Relaxed structures from a DFT study of Cu on Zr's site in ZrO2 (P21/c)

They can include metastable forms and reference structures, such as a clean host or a free molecule. Learned potentials proposed many of the starting structures, and made any amorphous part.

A periodic cell (CuO96Zr47, charge -3), relaxed in r2SCAN:
144
Lattice="-4.2916 10.4506 -5.2504 -4.2916 -10.4506 -5.2504 -6.8758 0 10.5295" pbc="T T T"
O -8.872 -1.462 -7.711
O -6.922 -4.361 -7.069
O -6.921 0.87 -6.875
Zr -10.276 -0.205 -6.814
Zr -8.122 -2.84 -6.367
Zr -8.113 2.338 -6.383
O -6.379 -1.788 -6.062
O -6.37 3.491 -6.07
O -4.681 -9.068 -5.495
O -4.532 -3.955 -5.366
O -4.514 1.274 -5.354
O -4.535 6.471 -5.369
O -9.688 1.249 -5.303
O -9.188 -1.273 -5.113
O -7.36 -3.493 -4.407
O -7.394 1.791 -4.358
O -7.351 6.973 -4.424
Zr -10.764 -2.393 -4.152
Zr -5.626 -2.397 -4.155
Zr -5.632 2.818 -4.157
Zr -5.56 -7.703 -4.129
Zr -5.583 8.1 -4.144
Zr -8.51 -5.03 -3.717
Zr -3.389 -5.007 -3.732
Zr -8.543 0.223 -3.713
Zr -3.394 0.213 -3.736
Zr -8.527 5.45 -3.731
Zr -3.383 5.438 -3.737
O -6.79 -6.12 -3.431
O -11.944 -0.875 -3.431
O -6.802 -0.861 -3.448
O -6.799 4.365 -3.445
O -4.964 6.511 -2.759
O -10.102 -3.894 -2.737
O -4.963 -3.881 -2.739
O -10.12 1.343 -2.704
O -4.98 1.331 -2.741
O -5.134 -9.019 -2.611
O -4.426 -6.548 -2.52
O -9.628 -1.356 -2.497
O -4.486 -1.35 -2.511
O -9.623 3.874 -2.501
O -4.483 3.854 -2.514
O -7.778 -4.379 -1.788
O -2.629 -4.341 -1.805
O -7.804 0.843 -1.768
O -12.924 0.856 -1.793
O -2.66 0.862 -1.818
O -7.786 6.083 -1.793
Zr -6.03 -5.471 -1.533
Zr -11.207 -0.237 -1.5
Zr -6.054 -0.222 -1.519
Zr -6.045 4.999 -1.529
Zr -8.967 -2.852 -1.095
Zr -3.807 -2.827 -1.091
Zr -8.982 2.387 -1.075
Zr -3.803 2.389 -1.093
Zr -8.947 7.623 -1.085
O -7.231 -6.98 -0.808
O -12.367 -1.776 -0.819
O -7.23 -1.766 -0.824
O -2.133 -1.701 -0.81
O -7.236 3.466 -0.821
O -2.125 3.518 -0.811
O -7.237 8.706 -0.8
O -10.515 -3.993 -0.109
O -5.392 -3.959 -0.113
O -10.552 1.251 -0.086
O -5.403 1.264 -0.112
O -10.54 6.494 -0.095
O -5.392 6.483 -0.116
O -10.056 -6.512 0.138
O -4.916 -6.486 0.119
O -10.042 -1.282 0.122
O -4.923 -1.266 0.121
O -10.05 3.956 0.127
O -4.92 3.954 0.12
O -8.21 -8.703 0.839
O -13.367 -3.502 0.831
O -8.217 -3.487 0.839
O -8.225 1.741 0.842
O -3.09 1.752 0.834
O -8.213 6.958 0.839
O -13.408 1.851 0.852
Zr -6.465 -7.624 1.112
Zr -11.624 -2.397 1.137
Zr -6.483 -2.402 1.109
Cu -14.223 0.061 1.136
Zr -11.695 2.807 1.113
Zr -6.488 2.823 1.107
Zr -4.242 0.218 1.536
Zr -9.411 5.436 1.549
Zr -9.399 -5.024 1.55
Zr -9.418 0.203 1.554
O -7.653 -6.09 1.812
O -7.651 -0.862 1.805
O -2.539 -0.869 1.802
O -12.791 4.411 1.814
O -7.665 4.35 1.811
O -12.69 -0.927 1.864
O -10.971 -3.899 2.539
O -5.812 -3.884 2.517
O -10.97 1.342 2.541
O -5.834 1.342 2.514
O -10.97 6.584 2.535
O -5.345 -1.357 2.749
O -10.475 9.112 2.732
O -10.491 -6.586 2.767
O -10.39 -1.361 2.771
O -10.491 3.882 2.773
O -5.339 3.867 2.752
O -8.639 -4.356 3.466
O -3.533 0.828 3.473
O -8.635 0.871 3.463
O -8.65 6.075 3.463
Zr -6.905 -5.45 3.746
Zr -12.151 -0.219 3.713
Zr -6.909 -0.222 3.735
Zr -6.92 4.997 3.74
Zr -12.072 -5.467 3.764
Zr -12.069 4.999 3.756
Zr -9.837 -8.101 4.223
Zr -9.835 -2.825 4.169
Zr -9.841 2.383 4.172
Zr -4.662 2.375 4.157
Zr -9.85 7.639 4.181
O -8.078 -6.969 4.42
O -8.08 -1.747 4.449
O -8.09 3.47 4.451
O -6.241 1.259 5.141
O -10.968 9.121 5.303
O -10.923 -6.471 5.386
O -10.934 -1.27 5.39
O -5.76 -1.27 5.373
O -10.909 3.947 5.394
O -9.081 -3.464 6.098
O -9.064 1.728 6.092
Zr -7.342 -2.386 6.375
Zr -7.333 2.819 6.379
Zr -5.096 0.215 6.786
O -8.528 -0.872 7.08
O -8.523 4.336 7.083
O -6.663 1.32 7.751
Zr -7.761 -0.204 9.02

A periodic cell (CuO48Zr23, charge -3), relaxed in r2SCAN:
72
Lattice="6.0144 -5.2253 -5.2696 6.0144 5.2253 -5.2696 3.4302 0 10.5104" pbc="T T T"
O 8.478 0.834 -7.066
Zr 10.3 -0.209 -6.838
Zr 7.32 2.419 -6.367
Zr 7.35 -2.877 -6.337
O 9.084 -1.743 -6.122
O 10.928 1.235 -5.358
O 6.204 3.908 -5.258
O 6.255 -1.254 -5.158
O 11.411 -1.277 -5.152
O 8.05 -3.39 -4.456
O 8.075 1.754 -4.45
Zr 9.762 -2.412 -4.201
Zr 9.832 2.841 -4.166
Zr 6.902 0.22 -3.757
Zr 12.044 0.212 -3.742
O 8.657 -0.829 -3.466
O 5.329 1.306 -2.777
O 5.197 -3.834 -2.666
O 10.465 1.345 -2.743
O 5.862 -1.351 -2.54
O 10.955 -1.342 -2.518
O 5.733 3.788 -2.49
O 2.527 0.844 -1.834
O 12.784 0.848 -1.819
O 7.645 0.86 -1.813
O 7.672 -4.363 -1.612
Zr 4.256 -0.251 -1.56
Zr 9.382 -0.222 -1.534
Zr 14.577 -0.204 -1.54
Zr 6.465 -2.882 -1.133
Zr 6.445 2.393 -1.123
O 3.078 -1.773 -0.849
O 8.217 -1.749 -0.832
O 8.208 3.436 -0.838
O 4.89 1.251 -0.138
O 10.039 1.266 -0.122
O 5.395 -1.266 0.088
O 10.534 -1.262 0.108
O 7.21 1.749 0.828
O 12.358 1.754 0.812
O 7.191 -3.432 0.889
Zr 8.96 -2.406 1.088
Zr 8.953 2.836 1.078
Cu 1.121 0.189 1.531
Zr 6.032 0.209 1.515
Zr 11.193 0.224 1.528
O 2.745 -0.912 1.832
O 12.905 -0.869 1.766
O 7.8 -0.843 1.781
O 7.781 4.364 1.786
O 9.657 -3.911 2.449
O 4.475 1.341 2.497
O 9.599 1.357 2.5
O 5.055 -1.358 2.739
O 10.087 -1.366 2.734
O 10.13 3.879 2.683
O 6.805 0.881 3.433
Zr 3.33 -0.226 3.69
Zr 8.53 -0.236 3.727
Zr 5.622 -2.832 4.15
Zr 5.616 2.394 4.145
O 7.326 -1.718 4.425
O 7.304 3.52 4.421
O 9.051 -3.841 4.971
O 4.065 1.279 5.131
O 9.182 1.254 5.123
O 4.506 -1.263 5.346
O 6.399 1.741 6.053
Zr 8.148 2.887 6.332
Zr 8.17 -2.481 6.355
Zr 5.223 0.211 6.745
O 6.947 -0.898 7.038

A periodic cell (CuO48Zr23, charge +1), relaxed in r2SCAN:
72
Lattice="6.0144 -5.2253 -5.2696 6.0144 5.2253 -5.2696 3.4302 0 10.5104" pbc="T T T"
O 8.551 0.873 -7.071
Zr 10.324 -0.263 -6.759
Zr 7.395 -2.798 -6.381
Zr 7.366 2.37 -6.375
O 9.069 -1.707 -6.018
O 10.895 1.304 -5.285
O 6.268 -1.276 -5.158
O 11.432 -1.259 -5.11
O 6.3 3.935 -5.121
O 8.153 -3.474 -4.441
O 8.088 1.759 -4.421
Zr 9.858 -2.377 -4.139
Zr 4.707 2.844 -4.097
Zr 9.77 2.836 -4.149
Zr 6.934 0.202 -3.735
Zr 12.075 0.221 -3.732
O 8.682 -0.857 -3.434
O 5.354 1.257 -2.765
O 10.518 1.352 -2.711
O 5.14 -3.849 -2.647
O 5.837 -1.341 -2.525
O 11.01 -1.332 -2.496
O 5.665 3.708 -2.43
O 6.53 -4.263 -2.3
O 12.903 0.921 -1.866
O 2.545 0.893 -1.826
O 7.697 0.877 -1.807
Zr 14.581 -0.248 -1.552
Zr 4.248 -0.191 -1.536
Zr 9.422 -0.209 -1.526
Zr 6.492 2.389 -1.12
Zr 6.416 -2.676 -0.969
O 8.245 -1.808 -0.865
O 3.068 -1.728 -0.795
O 8.191 3.608 -0.833
O 4.935 1.289 -0.113
O 10.096 1.273 -0.112
O 10.538 -1.284 0.117
O 5.364 -1.232 0.142
O 7.336 -3.61 0.68
Cu 1.239 0.168 0.84
O 7.279 1.737 0.81
O 12.466 1.698 0.777
Zr 8.999 -2.411 1.096
Zr 8.989 2.842 1.094
Zr 11.241 0.211 1.539
Zr 6.083 0.267 1.526
O 7.754 -0.928 1.789
O 12.894 -0.923 1.844
O 2.605 -0.723 1.783
O 7.792 4.317 1.838
O 9.659 -3.878 2.497
O 9.636 1.345 2.499
O 4.474 1.352 2.538
O 10.108 -1.336 2.734
O 10.14 3.879 2.726
O 4.925 -1.343 2.754
O 6.817 0.878 3.429
Zr 3.49 -0.261 3.712
Zr 8.559 -0.205 3.714
Zr 5.657 -2.866 4.169
Zr 5.658 2.41 4.177
O 7.379 -1.735 4.442
O 7.383 3.505 4.475
O 4.046 1.234 5.115
O 9.22 1.262 5.127
O 9.355 -4.03 5.16
O 4.561 -1.277 5.348
O 6.384 1.73 6.071
Zr 8.134 -2.354 6.329
Zr 5.209 0.222 6.777
O 6.922 -0.906 7.071

A periodic cell (CuO48Zr23, charge +1), relaxed in r2SCAN:
72
Lattice="6.0144 -5.2253 -5.2696 6.0144 5.2253 -5.2696 3.4302 0 10.5104" pbc="T T T"
O 8.516 0.853 -7.043
Zr 10.234 -0.296 -6.798
Zr 7.333 -2.858 -6.39
Zr 7.32 2.424 -6.342
O 9.047 -1.761 -5.983
O 10.929 1.251 -5.356
O 6.182 3.833 -5.229
O 6.27 -1.327 -5.144
O 11.467 -1.26 -5.147
O 8.348 -3.631 -4.521
O 8.082 1.832 -4.34
Zr 9.918 2.669 -4.268
Zr 9.996 -2.336 -4.135
Zr 6.934 0.178 -3.738
Zr 12.157 0.201 -3.706
Cu 6.643 -4.733 -3.509
O 8.678 -0.923 -3.447
O 5.369 1.277 -2.761
O 5.217 -3.892 -2.684
O 10.547 1.306 -2.746
O 5.847 -1.377 -2.541
O 11.035 -1.339 -2.508
O 5.739 3.794 -2.486
O 7.594 -4.412 -1.876
O 7.684 0.816 -1.808
O 2.558 0.891 -1.834
O 12.887 0.908 -1.826
Zr 4.265 -0.221 -1.533
Zr 9.417 -0.241 -1.526
Zr 6.513 2.372 -1.153
Zr 6.496 -2.815 -1.11
O 8.244 3.489 -0.921
O 3.086 -1.752 -0.769
O 8.246 -1.793 -0.843
O 4.947 1.263 -0.117
O 10.066 1.266 -0.136
O 5.439 -1.292 0.088
O 10.527 -1.278 0.127
O 7.269 -3.52 0.768
O 7.25 1.746 0.805
O 12.385 1.712 0.766
O 2.247 0.195 1.013
Zr 8.973 -2.397 1.113
Zr 8.995 2.813 1.074
Zr 6.06 0.228 1.507
Zr 11.213 0.212 1.54
O 7.739 -0.917 1.81
O 12.881 -0.938 1.845
O 7.836 4.327 1.823
O 9.648 -3.893 2.53
O 9.614 1.341 2.501
O 4.467 1.357 2.536
O 4.652 -1.32 2.62
O 10.091 -1.359 2.746
O 10.157 3.869 2.712
O 6.792 0.851 3.422
Zr 8.539 -0.227 3.731
Zr 3.376 -0.132 3.796
Zr 8.596 4.967 3.776
Zr 5.61 -2.849 4.148
Zr 5.655 2.388 4.188
O 7.322 -1.723 4.441
O 7.292 3.53 4.463
O 9.232 1.198 5.143
O 9.273 -3.977 5.208
O 4.031 1.255 5.172
O 4.546 -1.259 5.337
O 6.405 1.692 6.048
Zr 8.099 -2.408 6.333
Zr 8.149 2.833 6.36
Zr 5.22 0.202 6.796
O 6.925 -0.919 7.094

A periodic cell (CuO48Zr23, charge +1), relaxed in r2SCAN:
72
Lattice="6.0144 -5.2253 -5.2696 6.0144 5.2253 -5.2696 3.4302 0 10.5104" pbc="T T T"
O 8.468 0.817 -7.04
Zr 10.262 -0.191 -6.797
Zr 7.389 2.391 -6.355
O 9.067 -1.821 -5.942
O 10.957 1.246 -5.33
O 6.277 -1.206 -5.199
O 11.452 -1.257 -5.12
O 6.317 4.082 -5.033
O 6.821 -3.683 -4.583
O 8.148 1.715 -4.454
Zr 9.878 2.795 -4.177
Zr 4.724 -2.368 -4.096
Zr 10.018 -2.313 -4.125
Zr 4.717 2.869 -4.102
Zr 6.938 0.22 -3.756
Zr 12.133 0.262 -3.737
O 8.66 -0.966 -3.44
O 5.371 1.324 -2.747
O 10.562 1.344 -2.737
O 5.086 -3.789 -2.588
O 5.873 -1.311 -2.537
O 11.052 -1.312 -2.516
O 5.763 3.846 -2.444
O 7.669 -4.325 -2.165
O 7.726 0.895 -1.853
O 12.964 0.987 -1.891
O 2.513 0.895 -1.764
Zr 4.252 -0.216 -1.517
Zr 9.418 -0.223 -1.539
Zr 6.449 -2.867 -1.195
Zr 6.515 2.371 -1.12
O 8.225 -1.76 -0.876
O 3.098 -1.758 -0.811
O 8.192 3.551 -0.81
O 4.898 1.279 -0.103
O 10.085 1.283 -0.139
O 5.432 -1.292 0.087
O 10.55 -1.261 0.087
O 7.348 -3.621 0.62
O 7.265 1.706 0.776
O 12.43 1.72 0.792
Zr 8.966 -2.397 1.02
Zr 8.99 2.819 1.081
Zr 6.071 0.201 1.509
Zr 11.214 0.24 1.501
Cu 1.024 -0.121 1.667
O 2.717 -0.922 1.82
O 7.755 -0.94 1.819
O 12.876 -0.935 1.876
O 7.786 4.292 1.859
O 9.676 -3.876 2.419
O 4.494 1.378 2.49
O 9.637 1.351 2.486
O 10.094 -1.318 2.682
O 4.978 -1.316 2.754
O 10.14 3.879 2.753
O 6.839 0.924 3.4
Zr 3.398 -0.222 3.698
Zr 8.539 -0.188 3.727
Zr 8.573 4.966 3.682
Zr 10.795 -2.73 3.981
Zr 5.671 -2.807 4.176
Zr 5.67 2.398 4.168
O 7.326 -1.639 4.503
O 7.41 3.536 4.494
O 9.106 -3.752 4.963
O 4.096 1.269 5.082
O 9.219 1.335 5.138
O 4.532 -1.267 5.379
O 6.412 1.738 6.071
Zr 5.224 0.217 6.76
O 6.934 -0.878 7.111

A periodic cell (CuO48Zr23, charge +3), relaxed in r2SCAN:
72
Lattice="6.0144 -5.2253 -5.2696 6.0144 5.2253 -5.2696 3.4302 0 10.5104" pbc="T T T"
O 8.514 0.852 -7.044
Zr 10.213 -0.24 -6.748
Zr 7.34 2.368 -6.339
O 9.062 -1.825 -5.937
O 10.885 1.274 -5.381
O 6.257 -1.266 -5.168
O 11.425 -1.262 -5.129
O 6.177 4.072 -4.975
O 7.068 -3.834 -4.579
O 8.077 1.711 -4.418
Zr 9.789 2.794 -4.171
Zr 9.997 -2.338 -4.104
Zr 6.91 0.176 -3.73
Zr 12.095 0.242 -3.731
O 8.618 -1.002 -3.425
O 5.264 -4.029 -2.752
O 5.336 1.319 -2.703
O 10.509 1.328 -2.745
O 5.769 -1.388 -2.517
O 11.022 -1.334 -2.515
O 5.86 3.821 -2.459
O 7.583 -4.39 -1.943
O 12.898 0.951 -1.861
O 7.682 0.823 -1.82
O 2.511 0.913 -1.8
Zr 14.529 -0.253 -1.557
Zr 4.202 -0.221 -1.495
Zr 9.406 -0.248 -1.523
Zr 6.43 -2.833 -1.124
Zr 6.532 2.302 -1.058
O 3.027 -1.752 -0.778
O 8.192 -1.782 -0.848
O 8.195 3.48 -0.79
O 4.87 1.261 -0.066
O 10.069 1.252 -0.117
O 5.369 -1.297 0.12
O 10.526 -1.289 0.1
O 7.275 -3.583 0.693
O 7.238 1.684 0.828
O 12.441 1.664 0.778
Zr 8.938 -2.406 1.06
Zr 8.964 2.799 1.123
Zr 6.023 0.179 1.543
Zr 11.203 0.206 1.51
O 7.715 -0.953 1.843
O 2.576 -0.827 1.82
Cu 0.794 -0.091 1.84
O 12.865 -0.999 1.926
O 7.769 4.304 1.861
O 9.621 -3.877 2.477
O 9.638 1.323 2.514
O 4.437 1.36 2.533
O 4.842 -1.331 2.75
O 10.081 -1.316 2.692
O 10.093 3.872 2.809
O 6.786 0.866 3.437
Zr 8.505 -0.206 3.732
Zr 3.353 -0.229 3.771
Zr 10.796 -2.732 3.967
Zr 5.604 -2.839 4.177
Zr 5.617 2.365 4.179
O 7.32 -1.715 4.496
O 7.369 3.49 4.484
O 9.281 -3.826 5.095
O 4.03 1.244 5.133
O 9.184 1.285 5.159
O 4.515 -1.301 5.407
O 6.361 1.693 6.066
Zr 8.079 -2.365 6.381
Zr 8.077 2.791 6.396
Zr 5.165 0.196 6.79
O 6.876 -0.91 7.12

A periodic cell (CuO48Zr23, charge +3), relaxed in r2SCAN:
72
Lattice="6.0144 -5.2253 -5.2696 6.0144 5.2253 -5.2696 3.4302 0 10.5104" pbc="T T T"
O 8.604 0.838 -7.111
Zr 10.322 -0.265 -6.826
Zr 7.441 2.281 -6.458
Zr 7.366 -2.84 -6.372
O 9.076 -1.808 -6.069
O 10.879 1.289 -5.428
O 6.222 -1.288 -5.154
O 11.403 -1.282 -5.226
O 6.179 5.101 -5
O 8.033 1.819 -4.452
O 7.931 -3.418 -4.27
Zr 9.77 2.849 -4.18
Zr 9.836 -2.439 -4.143
Zr 11.994 0.229 -3.836
Zr 6.915 0.208 -3.746
O 8.673 -0.843 -3.521
Cu 7.037 -4.955 -3.344
O 5.471 -3.922 -2.777
O 10.454 1.351 -2.807
O 5.323 1.373 -2.731
O 10.996 -1.357 -2.569
O 5.958 3.891 -2.623
O 5.785 -1.323 -2.522
O 12.765 0.869 -1.929
Zr 14.436 -0.233 -1.772
O 7.653 0.825 -1.84
O 2.501 0.87 -1.795
O 7.629 -4.435 -1.668
Zr 9.409 -0.222 -1.575
Zr 4.236 -0.194 -1.502
Zr 6.463 -2.754 -1.104
Zr 6.54 2.371 -1.107
O 8.238 -1.76 -0.863
O 8.289 3.405 -0.869
O 3.036 -1.728 -0.811
O 10.083 1.239 -0.154
O 4.903 1.265 -0.088
O 5.38 -1.28 0.112
O 10.578 -1.299 0.066
O 7.257 -3.523 0.736
O 7.257 1.701 0.793
O 12.412 1.689 0.786
Zr 8.986 -2.403 1.068
Zr 8.991 2.759 1.07
Zr 6.059 0.204 1.523
Zr 11.226 0.158 1.47
O 7.75 4.324 1.69
O 12.942 -0.951 1.846
O 7.774 -0.923 1.81
O 2.634 -0.703 1.826
O 9.618 -3.907 2.484
O 4.488 1.341 2.546
O 9.68 1.266 2.464
O 10.135 -1.386 2.723
O 4.905 -1.343 2.731
O 10.078 3.825 2.785
O 6.823 0.859 3.442
Zr 8.546 -0.243 3.703
Zr 3.444 -0.24 3.793
Zr 5.612 -2.846 4.135
Zr 5.643 2.387 4.13
O 7.374 -1.799 4.434
O 7.495 3.445 4.448
O 9.09 -4.047 5.053
O 4.089 1.256 5.144
O 9.237 1.329 5.105
O 4.555 -1.296 5.397
O 6.38 1.724 6.088
Zr 8.071 -2.377 6.37
Zr 8.042 2.773 6.354
Zr 5.181 0.193 6.802
O 6.9 -0.895 7.088

A periodic cell (CuO48Zr23, charge -2, atomic moments summing to 1 μB), relaxed in r2SCAN:
72
Lattice="6.0144 -5.2253 -5.2696 6.0144 5.2253 -5.2696 3.4302 0 10.5104" pbc="T T T"
O 8.527 0.884 -7.071
Zr 10.295 -0.213 -6.817
Zr 7.321 2.441 -6.358
Zr 7.35 -2.867 -6.326
O 9.086 -1.728 -6.1
O 10.919 1.28 -5.387
O 6.221 3.95 -5.217
O 11.411 -1.256 -5.147
O 6.254 -1.236 -5.144
O 8.052 -3.41 -4.441
O 8.075 1.778 -4.431
Zr 9.766 -2.41 -4.186
Zr 9.803 2.879 -4.161
Zr 6.911 0.229 -3.744
Zr 12.047 0.228 -3.744
O 8.659 -0.824 -3.456
O 5.401 -3.926 -2.76
O 5.34 1.316 -2.762
O 10.468 1.369 -2.756
O 5.844 -1.366 -2.526
O 10.964 -1.327 -2.511
O 5.762 3.8 -2.479
O 2.535 0.864 -1.824
O 7.654 0.865 -1.801
O 12.789 0.872 -1.827
O 7.71 -4.345 -1.644
Zr 4.26 -0.226 -1.55
Zr 9.399 -0.205 -1.528
Zr 14.581 -0.183 -1.527
Zr 6.486 -2.845 -1.113
Zr 6.469 2.399 -1.106
O 3.077 -1.749 -0.828
O 8.225 -1.731 -0.818
O 8.231 3.459 -0.831
O 4.904 1.271 -0.122
O 10.059 1.282 -0.116
O 5.397 -1.253 0.104
O 10.543 -1.251 0.12
O 7.231 1.758 0.833
O 12.386 1.756 0.811
O 7.213 -3.44 0.863
Zr 8.976 -2.388 1.104
Zr 8.966 2.856 1.095
Zr 6.048 0.233 1.522
Zr 11.209 0.236 1.535
O 12.923 -0.86 1.791
O 2.66 -0.829 1.826
O 7.792 -0.849 1.803
Cu 1.024 0.192 1.796
O 7.783 4.374 1.799
O 9.666 -3.892 2.458
O 4.485 1.358 2.51
O 9.622 1.368 2.511
O 4.985 -1.336 2.736
O 10.101 -1.344 2.747
O 10.132 3.896 2.702
O 6.812 0.896 3.437
Zr 3.386 -0.208 3.731
Zr 8.539 -0.217 3.736
Zr 5.628 -2.824 4.155
Zr 5.63 2.416 4.154
O 7.326 -1.699 4.438
O 7.32 3.537 4.437
O 9.062 -3.821 4.972
O 4.073 1.29 5.14
O 9.194 1.277 5.13
O 4.531 -1.252 5.363
O 6.409 1.752 6.059
Zr 8.176 -2.46 6.344
Zr 8.155 2.896 6.342
Zr 5.237 0.228 6.761
O 6.952 -0.891 7.057

A periodic cell (CuO48Zr23, charge +2, atomic moments summing to 0.9 μB), relaxed in r2SCAN:
72
Lattice="6.0144 -5.2253 -5.2696 6.0144 5.2253 -5.2696 3.4302 0 10.5104" pbc="T T T"
O 8.508 0.876 -7.026
Zr 10.17 -0.274 -6.767
Zr 7.317 2.465 -6.348
O 9.018 -1.841 -5.95
O 10.892 1.282 -5.402
O 11.4 -1.266 -5.159
O 6.278 -1.244 -5.185
O 6.21 4.015 -5.129
O 8.073 1.852 -4.351
Zr 9.903 2.724 -4.263
Zr 9.956 -2.37 -4.128
Zr 6.919 0.215 -3.749
Zr 12.133 0.221 -3.746
O 8.622 -0.969 -3.459
O 5.363 -3.987 -2.781
O 10.507 1.311 -2.781
O 5.359 1.359 -2.742
O 5.813 -1.381 -2.569
O 11.013 -1.335 -2.551
O 5.828 3.87 -2.507
O 12.844 0.911 -1.857
O 7.664 0.804 -1.813
O 2.52 0.905 -1.83
O 7.592 -4.441 -1.664
Zr 4.233 -0.204 -1.564
Zr 9.423 -0.224 -1.547
Zr 14.597 -0.164 -1.518
Zr 6.476 -2.788 -1.128
Zr 6.537 2.351 -1.109
O 8.242 -1.782 -0.872
O 8.262 3.455 -0.939
O 3.072 -1.736 -0.801
O 4.901 1.268 -0.096
O 10.071 1.284 -0.146
O 5.416 -1.266 0.067
O 10.543 -1.246 0.09
O 7.213 -3.445 0.788
O 12.419 1.709 0.762
O 7.24 1.758 0.796
O 2.235 0.951 1.02
Zr 8.956 -2.374 1.061
Zr 8.986 2.839 1.082
Zr 6.054 0.221 1.508
Zr 11.208 0.242 1.507
O 2.575 -0.323 1.562
O 7.757 -0.87 1.792
O 7.822 4.369 1.778
O 12.877 -0.941 1.891
Cu 0.742 0.066 1.919
O 9.643 -3.873 2.427
O 4.477 1.363 2.543
O 9.64 1.366 2.489
O 4.769 -1.338 2.651
O 10.079 -1.327 2.694
O 10.127 3.903 2.739
O 6.804 0.894 3.407
Zr 8.522 -0.181 3.716
Zr 3.422 -0.148 3.805
Zr 10.692 -2.799 4.003
Zr 5.614 -2.831 4.127
Zr 5.662 2.421 4.163
O 7.308 -1.681 4.43
O 7.349 3.547 4.442
O 9.219 -3.799 5.007
O 4.061 1.285 5.137
O 9.216 1.29 5.134
O 4.538 -1.253 5.353
O 6.408 1.73 6.033
Zr 8.138 -2.418 6.281
Zr 8.124 2.863 6.326
Zr 5.233 0.218 6.769
O 6.933 -0.892 7.064

A periodic cell (CuO48Zr23, charge +3), relaxed in HSE06:
72
Lattice="6.0144 -5.2253 -5.2696 6.0144 5.2253 -5.2696 3.4302 0 10.5104" pbc="T T T"
O 8.664 1.014 -7.2
Zr 10.316 -0.285 -6.823
Zr 7.427 -2.794 -6.375
O 9.042 -1.607 -5.971
O 10.958 1.278 -5.373
O 6.206 -1.305 -5.128
O 11.439 -1.264 -5.117
O 6.409 3.836 -5.142
O 8.309 -3.577 -4.603
O 8.197 1.614 -4.572
Zr 9.914 2.582 -4.183
Zr 9.91 -2.358 -4.132
Zr 4.662 2.79 -4.058
Cu 6.887 -4.085 -3.686
Zr 6.968 0.156 -3.748
Zr 12.166 0.173 -3.734
O 8.636 -0.984 -3.341
O 5.379 1.215 -2.763
O 5.354 -3.889 -2.711
O 10.608 1.301 -2.748
O 5.833 -1.338 -2.516
O 11.027 -1.331 -2.473
O 5.689 3.707 -2.446
O 7.768 -4.167 -2.106
O 2.655 1.026 -1.925
O 7.778 0.968 -1.926
O 12.967 1.003 -1.906
Zr 9.412 -0.241 -1.511
Zr 14.586 -0.175 -1.548
Zr 4.313 -0.111 -1.543
Zr 6.505 -2.787 -1.085
Zr 6.554 2.387 -1.112
O 8.178 3.632 -0.816
O 8.148 -1.622 -0.695
O 2.633 -1.324 -0.296
O 10.103 1.288 -0.153
O 4.995 1.281 -0.109
O 5.243 -1.34 0.05
O 10.537 -1.289 0.132
O 7.371 -3.658 0.64
O 1.63 -0.948 0.652
O 12.458 1.624 0.676
O 7.331 1.652 0.757
Zr 8.965 -2.393 1.117
Zr 8.991 2.826 1.084
Zr 6.062 0.238 1.522
Zr 11.237 0.196 1.495
O 7.612 -1.072 1.937
O 12.852 -1.003 1.89
O 7.787 4.266 1.91
O 9.697 -3.914 2.528
O 4.532 1.35 2.534
O 9.652 1.287 2.463
O 4.558 -1.31 2.651
O 10.057 -1.34 2.745
O 10.101 3.842 2.763
O 6.864 0.942 3.347
Zr 8.501 -0.268 3.736
Zr 3.388 -0.079 3.844
Zr 10.713 2.235 4.044
Zr 5.626 -2.834 4.173
Zr 5.718 2.405 4.174
O 7.217 -1.589 4.605
O 7.48 3.542 4.567
O 9.251 1.228 5.099
O 9.341 -3.913 5.241
O 4.114 1.3 5.162
O 4.524 -1.255 5.385
O 6.479 1.607 6.004
Zr 8.045 -2.364 6.384
Zr 5.226 0.2 6.828
O 6.788 -1.097 7.365

A periodic cell (CuO48Zr23, charge +1), relaxed in HSE06:
72
Lattice="6.0144 -5.2253 -5.2696 6.0144 5.2253 -5.2696 3.4302 0 10.5104" pbc="T T T"
O 8.534 0.948 -7.079
Zr 10.301 -0.223 -6.86
Zr 7.397 -2.745 -6.434
Zr 7.371 2.423 -6.337
O 9.075 -1.699 -6.04
O 10.932 1.259 -5.362
O 6.218 -1.237 -5.168
O 11.419 -1.28 -5.121
O 6.22 4.053 -5.095
O 7.982 -3.342 -4.43
O 8.115 1.832 -4.366
Zr 9.951 2.653 -4.259
Zr 9.842 -2.382 -4.157
Zr 4.7 2.857 -4.107
Zr 12.125 0.162 -3.753
Zr 6.935 0.215 -3.74
O 8.698 -0.83 -3.471
O 5.364 1.269 -2.771
O 10.573 1.281 -2.752
O 5.27 -3.798 -2.661
O 10.996 -1.381 -2.52
O 5.864 -1.318 -2.55
O 5.629 3.709 -2.41
O 7.721 -4.553 -1.869
O 12.906 0.904 -1.895
O 7.68 0.835 -1.804
O 2.559 0.92 -1.821
Zr 14.569 -0.254 -1.58
Zr 4.274 -0.209 -1.533
Zr 9.407 -0.24 -1.549
Zr 6.466 -2.822 -1.191
Zr 6.505 2.381 -1.114
O 8.255 -1.836 -0.915
O 8.275 3.45 -0.834
O 3.015 -1.594 -0.608
O 4.919 1.251 -0.112
O 10.099 1.256 -0.136
O 5.456 -1.33 0.039
O 10.517 -1.286 0.109
O 7.288 -3.596 0.655
O 12.44 1.677 0.74
O 7.252 1.714 0.814
Cu 0.962 0.403 0.884
Zr 8.949 -2.419 1.053
Zr 8.989 2.79 1.077
Zr 6.062 0.219 1.497
Zr 11.197 0.224 1.522
O 7.735 -0.946 1.803
O 12.872 -0.897 1.823
O 7.817 4.301 1.811
O 1.893 -0.236 2.297
O 9.676 -3.872 2.448
O 4.461 1.307 2.503
O 9.62 1.334 2.488
O 4.751 -1.38 2.615
O 10.084 -1.315 2.725
O 10.135 3.868 2.752
O 6.782 0.844 3.41
Zr 8.533 -0.211 3.721
Zr 3.516 -0.237 3.832
Zr 5.673 -2.883 4.166
Zr 5.664 2.396 4.164
O 7.332 -1.721 4.454
O 7.368 3.493 4.451
O 9.267 -3.934 5.031
O 4.107 1.246 5.145
O 9.262 1.315 5.121
O 4.584 -1.283 5.373
O 6.43 1.703 6.056
Zr 8.134 -2.406 6.382
Zr 5.243 0.227 6.811
O 6.902 -0.968 7.16
